BaCuCrTeS2 (P21/m)

This crystal was modelled from BaCuCrTe3 (P21/m) by replacing 66.7% of the Te by S in an ordered pattern.

We optimised the atoms and lattice with plane-wave r2SCAN in our DFT code, keeping the symmetry. We then ran the hybrid HSE06 (our DFT code) on the result.

Computing times, on virtual CPUs of a shared AMD EPYC server
Method | k-points | One run
r2SCAN (our DFT code) | 4×8×4 | 2.8 min on 2 CPUs
r2SCAN (VASP) | 4×8×4 | not given
r2SCAN+rVV10 (our DFT code) | 4×8×4 | 1.8 min on 2 CPUs
MS-PBEl (VASP) | 4×8×4 | not given
PBE0 (our DFT code) | 2×4×2 | 2.3 min on 2 CPUs
HSE06 (our DFT code) | 4×8×4 | 1.8 min on 12 CPUs
PBEsol+DMFT (w2dynamics) | 8×4×4 | not given
One run is the wall time to compute the 12-atom cell from scratch, at fixed geometry with those k-points, plus any analysis of its bands, orbitals and charges, which differs between methods. Semilocal runs correct the energies, forces and stresses of PBE0 (our DFT code) for a coarse k-mesh, and a single run's time leaves them out. DMFT's k-points and times are for primitive cells, which can have fewer atoms, and one run covers its bands and all the iterations of its loop.

Spin-orbit coupling is left out of the properties listed below, though the crystal holds Te. The formation energy's elemental references include the S8 molecule. Bulk BaCuCrTeS2 was computed with parallel spins. At its relaxed geometry under PBEsol, the lower of two antiparallel starts ends within 15 meV per magnetic atom, so the true order is left open.

Property | Method and value
Band gap (eV) | r2SCAN gives 0.47, HSE06 gives 1.11
Formation energy (eV/atom) | r2SCAN gives −1.155
Spin moment per atom (μB) | r2SCAN gives 0.50, HSE06 gives 0.50
Volume per atom (Å³) | r2SCAN gives 23.60

In r2SCAN the valence edge is mainly S p and Cu d. PBE0 typically makes a semiconductor's gap 0.5 eV too wide. The hybrid PBE0 in our DFT code disagrees on the band gap, giving 1.79 eV. Dynamical mean-field theory (PBEsol+DMFT in w2dynamics; U = 4.5 eV and J = 0.7 eV on Cr d; a static U of 3 eV on S p and 2 eV on Te p) describes the paramagnet at 600 K. Such results depend on U and J, and a gap is typically 0.6 eV off. The paramagnet is an insulator, whose states are 20% Cr d just below the gap and 47% just above. It has a gap of about 0.7 eV and unscreened d moments of up to 3.3 μB.

At 0 K, the machine-learned potential SevenNet-0 finds no imaginary vibration in a supercell of 24 atoms. Its r2SCAN energy of mixing from BaCuCrTe3 and BaCuCrS3 in the P21/m structure is +39 meV/atom.

The crystal is monoclinic (P21/m). Its primitive cell in extended XYZ format, in Å:
12
Lattice="8.7091 0 -0.0171 0 3.9398 0 -2.6916 0 8.2603" pbc="T T T"
Cr 5.584 2.955 1.311
Cr 0.433 0.985 6.932
Cu -0.927 2.955 4.89
Cu 6.944 0.985 3.353
S -1.175 2.955 7.178
S 7.192 0.985 1.065
S 5.688 2.955 3.769
S 0.329 0.985 4.474
Te 2.347 2.955 6.857
Te 3.671 0.985 1.386
Ba 0.823 2.955 2.07
Ba 5.195 0.985 6.173